Ta2SiSeTe (P3m1)

This crystal was derived from Ta2CSeTe (P3m1) by replacing C by Si.

VASP relaxed the cell in r2SCAN+D3(BJ), with PBE PAW potentials (Si, Se, Te, Ta_pv), a 520 eV cutoff, Gaussian smearing of 0.1 eV. That geometry also served for RPA@r2SCAN (VASP). A copy was also relaxed with rev-vdW-DF2 (VASP).

Computing times, on virtual CPUs of a shared Intel Xeon server
Method | k-points | One run
r2SCAN+D3(BJ) (VASP) | 11×11×4 | 2.1 min on 1 CPU
rev-vdW-DF2 (VASP) | 11×11×4 | 79 s on 1 CPU
HSE06+D3(BJ) (VASP) | 10×10×4 | 7.5 min on 16 CPUs
RPA@r2SCAN (VASP) | n/a | 82 min on 16 CPUs
One run is the wall time to compute the 5-atom cell from scratch, at fixed geometry with those k-points, plus any analysis of its bands, orbitals and charges, which differs between methods. HSE06+D3(BJ) (VASP) takes its exact exchange from every second k-point along each axis. The RPA's time for a cell covers about twenty starts of its program, on the primitive cell and several k-meshes, which count as one run.

The RPA's numerical error is about 5 meV per atom in a crystal with a clear gap and 15 in one without, or at times three times that, so it doesn't resolve smaller differences. The density of states is a broadened average over interpolated bands, and can be 20% or more from the value at the Fermi level itself.

Property | r2SCAN+D3(BJ) | rev-vdW-DF2 | RPA@r2SCAN
Formation energy (eV/atom) | −0.475 | −0.400 | −0.440
Volume per atom (Å³) | 21.55 | 21.68 | n/a
Bulk modulus (GPa) | 57 | 54 | n/a
Density of states at E_F (states/eV per atom) | 0.25 | 0.27 | n/a
Shear modulus (GPa) | 35 | 32 | n/a
Highest phonon at Γ (cm⁻¹) | n/a | 424 | n/a

It has no band gap in r2SCAN+D3(BJ), and the states at the Fermi level are mainly Ta d. It has none in HSE06+D3(BJ) either.

At 0 K, rev-vdW-DF2 finds no imaginary vibration at the zone centre.

The crystal is trigonal (P3m1). Its primitive cell in POSCAR format:
Ta2SiSeTe
1.0
3.6351 0 0
-1.8175 3.1481 0
0 0 9.4162
Si Se Te Ta
1 1 1 2
Direct
0.6667 0.3333 0.1157
0.3333 0.6667 0.7975
0 0 0.4589
0 0 0.9695
0.3333 0.6667 0.2573